Relaxed structures: Cu6InGe

In Cu6InGe, every In atom was replaced by Mg, Al or Sn. Each began in the structure of Cu6InGe, and the atoms and the lattice relaxed within its symmetry.

Cu6InGe (P4/mmm), relaxed in r2SCAN:
{"group": "P4/mmm", "cell": {"a": 3.746, "c": 7.459}, "sites": [["Cu", "1a", 0, 0, 0], ["Cu", "1b", 0, 0, 0.5], ["Cu", "4i", 0, 0.5, 0.2637], ["Ge", "1d", 0.5, 0.5, 0.5], ["In", "1c", 0.5, 0.5, 0]]}

Cu6InGe (P4/mmm), relaxed in PBEsol:
{"group": "P4/mmm", "cell": {"a": 3.728, "c": 7.427}, "sites": [["Cu", "1a", 0, 0, 0], ["Cu", "1b", 0, 0, 0.5], ["Cu", "4i", 0, 0.5, 0.2633], ["Ge", "1d", 0.5, 0.5, 0.5], ["In", "1c", 0.5, 0.5, 0]]}

Cu6InGe (P4/mmm), relaxed in r2SCAN+rVV10:
{"group": "P4/mmm", "cell": {"a": 3.727, "c": 7.436}, "sites": [["Cu", "1a", 0, 0, 0], ["Cu", "1b", 0, 0, 0.5], ["Cu", "4i", 0, 0.5, 0.2635], ["Ge", "1d", 0.5, 0.5, 0.5], ["In", "1c", 0.5, 0.5, 0]]}

Cu6InGe (P4/mmm), relaxed in HSE06:
{"group": "P4/mmm", "cell": {"a": 3.785, "c": 7.539}, "sites": [["Cu", "1a", 0, 0, 0], ["Cu", "1b", 0, 0, 0.5], ["Cu", "4i", 0, 0.5, 0.2639], ["Ge", "1d", 0.5, 0.5, 0.5], ["In", "1c", 0.5, 0.5, 0]]}

Cu6InGe (P4/mmm), relaxed in HISS:
{"group": "P4/mmm", "cell": {"a": 3.773, "c": 7.513}, "sites": [["Cu", "1a", 0, 0, 0], ["Cu", "1b", 0, 0, 0.5], ["Cu", "4i", 0, 0.5, 0.2641], ["Ge", "1d", 0.5, 0.5, 0.5], ["In", "1c", 0.5, 0.5, 0]]}

Cu6MgGe (P4/mmm), relaxed in PBEsol:
{"group": "P4/mmm", "cell": {"a": 3.715, "c": 7.233}, "sites": [["Cu", "1a", 0, 0, 0], ["Cu", "1b", 0, 0, 0.5], ["Cu", "4i", 0, 0.5, 0.2582], ["Ge", "1d", 0.5, 0.5, 0.5], ["Mg", "1c", 0.5, 0.5, 0]]}

Cu6MgGe (P4/mmm), relaxed in r2SCAN+rVV10:
{"group": "P4/mmm", "cell": {"a": 3.715, "c": 7.228}, "sites": [["Cu", "1a", 0, 0, 0], ["Cu", "1b", 0, 0, 0.5], ["Cu", "4i", 0, 0.5, 0.2582], ["Ge", "1d", 0.5, 0.5, 0.5], ["Mg", "1c", 0.5, 0.5, 0]]}

Cu6MgGe (P4/mmm), relaxed in HSE06 (doubtful: it relaxed to a cell whose proportions differ from the given one's by over 8%):
{"group": "P4/mmm", "cell": {"a": 3.906, "c": 6.872}, "sites": [["Cu", "1a", 0, 0, 0], ["Cu", "1b", 0, 0, 0.5], ["Cu", "4i", 0, 0.5, 0.2609], ["Ge", "1d", 0.5, 0.5, 0.5], ["Mg", "1c", 0.5, 0.5, 0]]}

Cu6MgGe (P4/mmm), relaxed in HISS (doubtful: it relaxed to a cell whose proportions differ from the given one's by over 8%):
{"group": "P4/mmm", "cell": {"a": 3.915, "c": 6.804}, "sites": [["Cu", "1a", 0, 0, 0], ["Cu", "1b", 0, 0, 0.5], ["Cu", "4i", 0, 0.5, 0.262], ["Ge", "1d", 0.5, 0.5, 0.5], ["Mg", "1c", 0.5, 0.5, 0]]}

Cu6AlGe (P4/mmm), relaxed in PBEsol:
{"group": "P4/mmm", "cell": {"a": 3.636, "c": 7.305}, "sites": [["Al", "1c", 0.5, 0.5, 0], ["Cu", "1a", 0, 0, 0], ["Cu", "1b", 0, 0, 0.5], ["Cu", "4i", 0, 0.5, 0.2492], ["Ge", "1d", 0.5, 0.5, 0.5]]}

Cu6AlGe (P4/mmm), relaxed in r2SCAN+rVV10:
{"group": "P4/mmm", "cell": {"a": 3.633, "c": 7.308}, "sites": [["Al", "1c", 0.5, 0.5, 0], ["Cu", "1a", 0, 0, 0], ["Cu", "1b", 0, 0, 0.5], ["Cu", "4i", 0, 0.5, 0.2492], ["Ge", "1d", 0.5, 0.5, 0.5]]}

Cu6AlGe (P4/mmm), relaxed in HSE06:
{"group": "P4/mmm", "cell": {"a": 3.684, "c": 7.42}, "sites": [["Al", "1c", 0.5, 0.5, 0], ["Cu", "1a", 0, 0, 0], ["Cu", "1b", 0, 0, 0.5], ["Cu", "4i", 0, 0.5, 0.2497], ["Ge", "1d", 0.5, 0.5, 0.5]]}

Cu6AlGe (P4/mmm), relaxed in HISS:
{"group": "P4/mmm", "cell": {"a": 3.675, "c": 7.388}, "sites": [["Al", "1c", 0.5, 0.5, 0], ["Cu", "1a", 0, 0, 0], ["Cu", "1b", 0, 0, 0.5], ["Cu", "4i", 0, 0.5, 0.2506], ["Ge", "1d", 0.5, 0.5, 0.5]]}

Cu6SnGe (P4/mmm), relaxed in PBEsol:
{"group": "P4/mmm", "cell": {"a": 3.753, "c": 7.4}, "sites": [["Cu", "1a", 0, 0, 0], ["Cu", "1b", 0, 0, 0.5], ["Cu", "4i", 0, 0.5, 0.2627], ["Ge", "1d", 0.5, 0.5, 0.5], ["Sn", "1c", 0.5, 0.5, 0]]}

Cu6SnGe (P4/mmm), relaxed in r2SCAN+rVV10:
{"group": "P4/mmm", "cell": {"a": 3.75, "c": 7.413}, "sites": [["Cu", "1a", 0, 0, 0], ["Cu", "1b", 0, 0, 0.5], ["Cu", "4i", 0, 0.5, 0.2627], ["Ge", "1d", 0.5, 0.5, 0.5], ["Sn", "1c", 0.5, 0.5, 0]]}

Cu6SnGe (P4/mmm), relaxed in HSE06:
{"group": "P4/mmm", "cell": {"a": 3.823, "c": 7.456}, "sites": [["Cu", "1a", 0, 0, 0], ["Cu", "1b", 0, 0, 0.5], ["Cu", "4i", 0, 0.5, 0.2626], ["Ge", "1d", 0.5, 0.5, 0.5], ["Sn", "1c", 0.5, 0.5, 0]]}

Cu6SnGe (P4/mmm), relaxed in HISS:
{"group": "P4/mmm", "cell": {"a": 3.814, "c": 7.415}, "sites": [["Cu", "1a", 0, 0, 0], ["Cu", "1b", 0, 0, 0.5], ["Cu", "4i", 0, 0.5, 0.2626], ["Ge", "1d", 0.5, 0.5, 0.5], ["Sn", "1c", 0.5, 0.5, 0]]}

Cu6AlGe (P4/mmm), held on the lattice of Cu6InGe, relaxed in r2SCAN:
{"group": "P4/mmm", "cell": {"a": 3.745, "c": 7.46}, "sites": [["Al", "1c", 0.5, 0.5, 0], ["Cu", "1a", 0, 0, 0], ["Cu", "1b", 0, 0, 0.5], ["Cu", "4i", 0, 0.5, 0.2486], ["Ge", "1d", 0.5, 0.5, 0.5]]}

Cu6AlGe (P4/mmm), held on the lattice of Cu6InGe, relaxed in PBEsol:
{"group": "P4/mmm", "cell": {"a": 3.728, "c": 7.429}, "sites": [["Al", "1c", 0.5, 0.5, 0], ["Cu", "1a", 0, 0, 0], ["Cu", "1b", 0, 0, 0.5], ["Cu", "4i", 0, 0.5, 0.2489], ["Ge", "1d", 0.5, 0.5, 0.5]]}

Cu6AlGe (P4/mmm), held on the lattice of Cu6InGe, relaxed in r2SCAN+rVV10:
{"group": "P4/mmm", "cell": {"a": 3.727, "c": 7.434}, "sites": [["Al", "1c", 0.5, 0.5, 0], ["Cu", "1a", 0, 0, 0], ["Cu", "1b", 0, 0, 0.5], ["Cu", "4i", 0, 0.5, 0.2489], ["Ge", "1d", 0.5, 0.5, 0.5]]}

Cu6AlGe (P4/mmm), held on the lattice of Cu6InGe, relaxed in HSE06:
{"group": "P4/mmm", "cell": {"a": 3.785, "c": 7.537}, "sites": [["Al", "1c", 0.5, 0.5, 0], ["Cu", "1a", 0, 0, 0], ["Cu", "1b", 0, 0, 0.5], ["Cu", "4i", 0, 0.5, 0.2497], ["Ge", "1d", 0.5, 0.5, 0.5]]}

Cu6AlGe (P4/mmm), held on the lattice of Cu6InGe, relaxed in HISS:
{"group": "P4/mmm", "cell": {"a": 3.773, "c": 7.513}, "sites": [["Al", "1c", 0.5, 0.5, 0], ["Cu", "1a", 0, 0, 0], ["Cu", "1b", 0, 0, 0.5], ["Cu", "4i", 0, 0.5, 0.2507], ["Ge", "1d", 0.5, 0.5, 0.5]]}
